Magnetic moments of Mo3Ni3B (Fd-3m)

The starting structure is that of W3Fe3C (Fd-3m), with Fe replaced by Ni, W replaced by Mo, and C replaced by B.

Method
VASP relaxed the atoms and the lattice in PBE, with PBE PAW potentials (B, Ni_pv, Mo_pv), a 520 eV cutoff, Gaussian smearing of 0.1 eV and 4×4×4 k-points along the computed cell's own vectors. The spins are collinear and spin–orbit coupling is left out, so no moment has an orbital part. An atom's moment is the part within a sphere round it, so the atoms' moments needn't add up to the cell's.

Computing times, on virtual CPUs of a shared server
Method | k-points | Work | Runs | Total CPU time
PBE (VASP) | 4×4×4 | 1 cell of 28 atoms, relaxed | 5 | 5.1 h
A total includes any relaxation, mostly from another method's geometry, and further runs for band edges, spin states, other properties or references, whose cells and meshes can differ.

The PBE formation energy is against the pure elements, each relaxed by the same method, and has no fitted corrections. In a test on known compounds, such values lay typically 0.05 eV per atom from measured enthalpies, and over 0.18 in one case of ten. It doesn't show whether the crystal is stable against other compounds.

Results
Property | Method and value
Net spin moment of the 28-atom cell | PBE gives 0.00 μB
Formation energy | PBE gives −0.064 eV/atom
Volume | PBE gives 12.37 Å³ per atom

In PBE the state given has no atom with a moment of 0.1 μB or more, and no gap or one of under 0.1 eV. Its spins started with sizes of 1.5 μB on Ni. The crystal was first relaxed from a start with parallel spins, and two other patterns of signs were then tried at that geometry. Both ended with much the same moments as the first. An order that wasn't tried may lie lower. The relaxation kept the symmetry of the atoms and their starting spins. Any distortions of under 0.02 Å were then averaged out.

Structure
The crystal is cubic (Fd-3m). Its 28-atom cell in extended XYZ format, in Å:
28
Lattice="0 5.5735 5.5735 5.5735 0 5.5735 5.5735 5.5735 0" pbc="T T T"
B 4.18 6.967 4.18
B 6.967 6.967 6.967
B 6.967 4.18 4.18
B 4.18 4.18 6.967
Ni 1.859 3.714 1.859
Ni 6.501 6.501 10.219
Ni 3.714 1.859 1.859
Ni 3.714 3.714 3.714
Ni 1.859 1.859 3.714
Ni 10.219 10.219 10.219
Ni 1.393 1.393 1.393
Ni 10.219 6.501 6.501
Ni 6.501 10.219 6.501
Ni 4.18 4.18 1.393
Ni 1.393 4.18 4.18
Ni 4.18 1.393 4.18
Mo 6.015 8.36 8.36
Mo 8.36 8.36 10.706
Mo 7.919 5.573 5.573
Mo 8.36 8.36 6.015
Mo 3.228 5.573 5.573
Mo 5.573 5.573 7.919
Mo 5.573 5.573 3.228
Mo 8.36 10.706 8.36
Mo 10.706 8.36 8.36
Mo 5.573 3.228 5.573
Mo 5.573 7.919 5.573
Mo 8.36 6.015 8.36

Spin moments in μB, in the same order of atoms:
PBE: 0.00 0.00 0.00 0.00 0.00 0.00 0.00 0.00 0.00 0.00 0.00 0.00 0.00 0.00 0.00 0.00 0.00 0.00 0.00 0.00 0.00 0.00 0.00 0.00 0.00 0.00 0.00 0.00